Crystal record: Mo6GaAs (Pm-3)

Mo6GaAs was built from Mo6AlAs (Pm-3; itself made from Mo3Si by substitution) by replacing Al by Ga.

Structure relaxed by PBEsol in the program GPAW. Relaxed separately: the machine-learned potential PET-OMAD-S.

Computing times, on virtual CPUs of a shared Intel Xeon (Granite Rapids) server
Method | k-points | One run
PBEsol (GPAW) | 8×8×8 | 2.5 min on 2 CPUs
r2SCAN (our DFT code) | 8×8×8 | not given
PET-OMAD-S | n/a | under 1 s on 1 CPU
One run is the wall time to compute the 8-atom cell from scratch, at fixed geometry with those k-points, plus any analysis of its bands, orbitals and charges, which differs between methods.

The density of states is a broadened average over interpolated bands, and can be 20% or more from the value at the Fermi level itself. In a related crystal, the density of states at E_F still moved on a denser k-mesh.

The crystal is cubic, Pm-3 (No. 200), with a = 4.910 Å. Its sites are Ga 1b (1/2, 1/2, 1/2); As 1a (0, 0, 0); Mo 6g (0, 0.250, 1/2).

At 0 K, PET-OMAD-S finds no imaginary vibration in a supercell of 64 atoms.

Property | Method and value
Formation energy (eV/atom) | PBEsol gives −0.165, PET-OMAD-S gives −0.160
Volume per atom (Å³) | PBEsol gives 14.79, PET-OMAD-S gives 14.78
Bulk modulus (GPa) | PET-OMAD-S gives 236
Density of states at E_F (states/eV per atom) | PBEsol gives 0.52

It has no band gap in PBEsol, and the states at the Fermi level are mainly Mo d.